Relaxed structures: Cd4Se3S

In Cd4Se3S, a fraction x of the Se atoms was replaced by Te. Every composition used one cell of 8 atoms with 3 of these sites, and the atoms and the lattice relaxed.

Cd4Se3S (P-43m), relaxed in PBEsol+D3(BJ) (VASP):
{"group": "P-43m", "cell": {"a": 5.964}, "sites": [["Cd", "4e", 0.2563, 0.2563, 0.7437], ["S", "1b", 0.5, 0.5, 0.5], ["Se", "3d", 0, 0, 0.5]]}

Cd4TeSe2S (P-42m), relaxed in PBEsol+D3(BJ) (VASP):
{"group": "P-42m", "cell": {"a": 6.059, "c": 6.066}, "sites": [["Cd", "4n", 0.2649, 0.2649, 0.2522], ["S", "1d", 0.5, 0.5, 0], ["Se", "2f", 0, 0.5, 0.5], ["Te", "1a", 0, 0, 0]]}

Cd4TeSe2S (P-42m), relaxed in PBE (CP2K):
{"group": "P-42m", "cell": {"a": 6.267, "c": 6.267}, "sites": [["Cd", "4n", 0.2643, 0.2643, 0.2524], ["S", "1d", 0.5, 0.5, 0], ["Se", "2f", 0, 0.5, 0.5], ["Te", "1a", 0, 0, 0]]}

Cd4Te2SeS (P-42m), relaxed in PBE (CP2K):
{"group": "P-42m", "cell": {"a": 6.377, "c": 6.365}, "sites": [["Cd", "4n", 0.256, 0.256, 0.7268], ["S", "1b", 0.5, 0.5, 0.5], ["Se", "1c", 0, 0, 0.5], ["Te", "2e", 0, 0.5, 0]]}

Cd4Te3S (P-43m), relaxed in PBEsol+D3(BJ) (VASP):
{"group": "P-43m", "cell": {"a": 6.253}, "sites": [["Cd", "4e", 0.2652, 0.2652, 0.7348], ["S", "1b", 0.5, 0.5, 0.5], ["Te", "3d", 0, 0, 0.5]]}
